Relaxed structures: MnTiVO4

Biaxial strain was applied to MnTiVO4 in the (010) plane. Positive strain is tensile. Indices refer to the conventional cell of the ordered crystal (Cm). The atoms and the rest of the lattice relaxed, so that the only stress is the imposed one.

MnTiVO4 (Cm), -0.8% biaxial strain in the (010) plane, spin-polarized, relaxed in PBEsol (VASP):
{"group": "Cm", "cell": {"a": 10.275, "b": 2.945, "c": 5.273, "beta": 117.6}, "sites": [["Mn", "2a", 0.0547, 0, 0.9943], ["O", "2a", 0.0986, 0, 0.6652], ["O", "2a", 0.1108, 0.5, 0.2773], ["O", "2a", 0.3507, 0.5, 0.1245], ["O", "2a", 0.3747, 0, 0.6717], ["Ti", "2a", 0.4527, 0, 0.3899], ["V", "2a", 0.2424, 0.5, 0.693]]}

MnTiVO4 (Cm), +0.8% biaxial strain in the (010) plane, spin-polarized, relaxed in PBEsol (VASP):
{"group": "Cm", "cell": {"a": 10.441, "b": 2.908, "c": 5.358, "beta": 117.6}, "sites": [["Mn", "2a", 0.053, 0, 0.9928], ["O", "2a", 0.0989, 0, 0.6688], ["O", "2a", 0.1099, 0.5, 0.2805], ["O", "2a", 0.3522, 0.5, 0.1227], ["O", "2a", 0.3741, 0, 0.6682], ["Ti", "2a", 0.4539, 0, 0.3905], ["V", "2a", 0.2425, 0.5, 0.6923]]}

MnTiVO4 (Cm), +1.6% biaxial strain in the (010) plane, spin-polarized, relaxed in PBEsol (VASP):
{"group": "Cm", "cell": {"a": 10.523, "b": 2.891, "c": 5.401, "beta": 117.6}, "sites": [["Mn", "2a", 0.0516, 0, 0.9918], ["O", "2a", 0.0993, 0, 0.6708], ["O", "2a", 0.1094, 0.5, 0.282], ["O", "2a", 0.3531, 0.5, 0.122], ["O", "2a", 0.3739, 0, 0.6668], ["Ti", "2a", 0.4546, 0, 0.3907], ["V", "2a", 0.2426, 0.5, 0.6919]]}

MnTiVO4 (Cm), +1.6% biaxial strain in the (010) plane, other dimensions held, spin-polarized, relaxed in PBEsol (VASP):
{"group": "Cm", "cell": {"a": 10.523, "b": 2.926, "c": 5.401, "beta": 117.6}, "sites": [["Mn", "2a", 0.4483, 0.5, 0.0075], ["O", "2a", 0.1267, 0.5, 0.3341], ["O", "2a", 0.1458, 0, 0.8758], ["O", "2a", 0.3911, 0, 0.7192], ["O", "2a", 0.4008, 0.5, 0.3299], ["Ti", "2a", 0.0454, 0.5, 0.6094], ["V", "2a", 0.2574, 0, 0.3083]]}
